Relaxed structures: LiMgPtSb

In LiMgPtSb, every Li atom was replaced by Cu, Zn or Cd. Each began in the structure of LiMgPtSb, and the atoms and the lattice relaxed within its symmetry.

LiMgPtSb (F-43m), relaxed in LDA (VASP):
{"group": "F-43m", "cell": {"a": 6.411}, "sites": [["Li", "4a", 0, 0, 0], ["Mg", "4c", 0.25, 0.25, 0.25], ["Pt", "4b", 0, 0, 0.5], ["Sb", "4d", 0.25, 0.25, 0.75]]}

LiMgPtSb (F-43m), relaxed in N12 (VASP):
{"group": "F-43m", "cell": {"a": 6.427}, "sites": [["Li", "4a", 0, 0, 0], ["Mg", "4c", 0.25, 0.25, 0.25], ["Pt", "4b", 0, 0, 0.5], ["Sb", "4d", 0.25, 0.25, 0.75]]}

LiMgPtSb (F-43m), relaxed in r2SCAN+SOC (our DFT code):
{"group": "F-43m", "cell": {"a": 6.475}, "sites": [["Li", "4a", 0, 0, 0], ["Mg", "4c", 0.25, 0.25, 0.25], ["Pt", "4b", 0, 0, 0.5], ["Sb", "4d", 0.25, 0.25, 0.75]]}

CuMgPtSb (F-43m), unstable to distortion according to a learned potential, relaxed in PBEsol (our DFT code):
{"group": "F-43m", "cell": {"a": 6.436}, "sites": [["Cu", "4a", 0, 0, 0], ["Mg", "4c", 0.25, 0.25, 0.25], ["Pt", "4b", 0, 0, 0.5], ["Sb", "4d", 0.25, 0.25, 0.75]]}

CuMgPtSb (F-43m), unstable to distortion according to a learned potential, relaxed in LDA (VASP):
{"group": "F-43m", "cell": {"a": 6.386}, "sites": [["Cu", "4a", 0, 0, 0], ["Mg", "4c", 0.25, 0.25, 0.25], ["Pt", "4b", 0, 0, 0.5], ["Sb", "4d", 0.25, 0.25, 0.75]]}

CuMgPtSb (F-43m), unstable to distortion according to a learned potential, relaxed in N12 (VASP):
{"group": "F-43m", "cell": {"a": 6.411}, "sites": [["Cu", "4a", 0, 0, 0], ["Mg", "4c", 0.25, 0.25, 0.25], ["Pt", "4b", 0, 0, 0.5], ["Sb", "4d", 0.25, 0.25, 0.75]]}

CuMgPtSb (F-43m), unstable to distortion according to a learned potential, relaxed in r2SCAN+SOC (our DFT code):
{"group": "F-43m", "cell": {"a": 6.456}, "sites": [["Cu", "4a", 0, 0, 0], ["Mg", "4c", 0.25, 0.25, 0.25], ["Pt", "4b", 0, 0, 0.5], ["Sb", "4d", 0.25, 0.25, 0.75]]}

CuMgPtSb (F-43m), unstable to distortion according to a learned potential, relaxed in HSE06 (our DFT code):
{"group": "F-43m", "cell": {"a": 6.465}, "sites": [["Cu", "4a", 0, 0, 0], ["Mg", "4c", 0.25, 0.25, 0.25], ["Pt", "4b", 0, 0, 0.5], ["Sb", "4d", 0.25, 0.25, 0.75]]}

ZnMgPtSb (F-43m), unstable to distortion according to a learned potential, relaxed in PBEsol (our DFT code):
{"group": "F-43m", "cell": {"a": 6.587}, "sites": [["Mg", "4c", 0.25, 0.25, 0.25], ["Pt", "4b", 0, 0, 0.5], ["Sb", "4d", 0.25, 0.25, 0.75], ["Zn", "4a", 0, 0, 0]]}

ZnMgPtSb (F-43m), unstable to distortion according to a learned potential, relaxed in LDA (VASP):
{"group": "F-43m", "cell": {"a": 6.535}, "sites": [["Mg", "4c", 0.25, 0.25, 0.25], ["Pt", "4b", 0, 0, 0.5], ["Sb", "4d", 0.25, 0.25, 0.75], ["Zn", "4a", 0, 0, 0]]}

ZnMgPtSb (F-43m), unstable to distortion according to a learned potential, relaxed in N12 (VASP):
{"group": "F-43m", "cell": {"a": 6.564}, "sites": [["Mg", "4c", 0.25, 0.25, 0.25], ["Pt", "4b", 0, 0, 0.5], ["Sb", "4d", 0.25, 0.25, 0.75], ["Zn", "4a", 0, 0, 0]]}

ZnMgPtSb (F-43m), unstable to distortion according to a learned potential, relaxed in r2SCAN+SOC (our DFT code):
{"group": "F-43m", "cell": {"a": 6.613}, "sites": [["Mg", "4c", 0.25, 0.25, 0.25], ["Pt", "4b", 0, 0, 0.5], ["Sb", "4d", 0.25, 0.25, 0.75], ["Zn", "4a", 0, 0, 0]]}

ZnMgPtSb (F-43m), unstable to distortion according to a learned potential, relaxed in HSE06 (our DFT code):
{"group": "F-43m", "cell": {"a": 6.632}, "sites": [["Mg", "4c", 0.25, 0.25, 0.25], ["Pt", "4b", 0, 0, 0.5], ["Sb", "4d", 0.25, 0.25, 0.75], ["Zn", "4a", 0, 0, 0]]}

CdMgPtSb (F-43m), unstable to distortion according to a learned potential, relaxed in PBEsol (our DFT code):
{"group": "F-43m", "cell": {"a": 6.772}, "sites": [["Cd", "4a", 0, 0, 0], ["Mg", "4c", 0.25, 0.25, 0.25], ["Pt", "4b", 0, 0, 0.5], ["Sb", "4d", 0.25, 0.25, 0.75]]}

CdMgPtSb (F-43m), unstable to distortion according to a learned potential, relaxed in LDA (VASP):
{"group": "F-43m", "cell": {"a": 6.719}, "sites": [["Cd", "4a", 0, 0, 0], ["Mg", "4c", 0.25, 0.25, 0.25], ["Pt", "4b", 0, 0, 0.5], ["Sb", "4d", 0.25, 0.25, 0.75]]}

CdMgPtSb (F-43m), unstable to distortion according to a learned potential, relaxed in N12 (VASP):
{"group": "F-43m", "cell": {"a": 6.758}, "sites": [["Cd", "4a", 0, 0, 0], ["Mg", "4c", 0.25, 0.25, 0.25], ["Pt", "4b", 0, 0, 0.5], ["Sb", "4d", 0.25, 0.25, 0.75]]}

CdMgPtSb (F-43m), unstable to distortion according to a learned potential, relaxed in r2SCAN+SOC (our DFT code):
{"group": "F-43m", "cell": {"a": 6.811}, "sites": [["Cd", "4a", 0, 0, 0], ["Mg", "4c", 0.25, 0.25, 0.25], ["Pt", "4b", 0, 0, 0.5], ["Sb", "4d", 0.25, 0.25, 0.75]]}

CdMgPtSb (F-43m), unstable to distortion according to a learned potential, relaxed in HSE06 (our DFT code):
{"group": "F-43m", "cell": {"a": 6.821}, "sites": [["Cd", "4a", 0, 0, 0], ["Mg", "4c", 0.25, 0.25, 0.25], ["Pt", "4b", 0, 0, 0.5], ["Sb", "4d", 0.25, 0.25, 0.75]]}

ZnMgPtSb (F-43m), held on the lattice of LiMgPtSb, relaxed in r2SCAN (our DFT code):
{"group": "F-43m", "cell": {"a": 6.48}, "sites": [["Mg", "4c", 0.25, 0.25, 0.25], ["Pt", "4b", 0, 0, 0.5], ["Sb", "4d", 0.25, 0.25, 0.75], ["Zn", "4a", 0, 0, 0]]}

ZnMgPtSb (F-43m), held on the lattice of LiMgPtSb, relaxed in PBEsol (our DFT code):
{"group": "F-43m", "cell": {"a": 6.459}, "sites": [["Mg", "4c", 0.25, 0.25, 0.25], ["Pt", "4b", 0, 0, 0.5], ["Sb", "4d", 0.25, 0.25, 0.75], ["Zn", "4a", 0, 0, 0]]}

ZnMgPtSb (F-43m), held on the lattice of LiMgPtSb, relaxed in LDA (VASP):
{"group": "F-43m", "cell": {"a": 6.411}, "sites": [["Mg", "4c", 0.25, 0.25, 0.25], ["Pt", "4b", 0, 0, 0.5], ["Sb", "4d", 0.25, 0.25, 0.75], ["Zn", "4a", 0, 0, 0]]}

ZnMgPtSb (F-43m), held on the lattice of LiMgPtSb, relaxed in N12 (VASP):
{"group": "F-43m", "cell": {"a": 6.427}, "sites": [["Mg", "4c", 0.25, 0.25, 0.25], ["Pt", "4b", 0, 0, 0.5], ["Sb", "4d", 0.25, 0.25, 0.75], ["Zn", "4a", 0, 0, 0]]}

ZnMgPtSb (F-43m), held on the lattice of LiMgPtSb, relaxed in r2SCAN+SOC (our DFT code):
{"group": "F-43m", "cell": {"a": 6.475}, "sites": [["Mg", "4c", 0.25, 0.25, 0.25], ["Pt", "4b", 0, 0, 0.5], ["Sb", "4d", 0.25, 0.25, 0.75], ["Zn", "4a", 0, 0, 0]]}

ZnMgPtSb (F-43m), held on the lattice of LiMgPtSb, relaxed in HSE06 (our DFT code):
{"group": "F-43m", "cell": {"a": 6.467}, "sites": [["Mg", "4c", 0.25, 0.25, 0.25], ["Pt", "4b", 0, 0, 0.5], ["Sb", "4d", 0.25, 0.25, 0.75], ["Zn", "4a", 0, 0, 0]]}
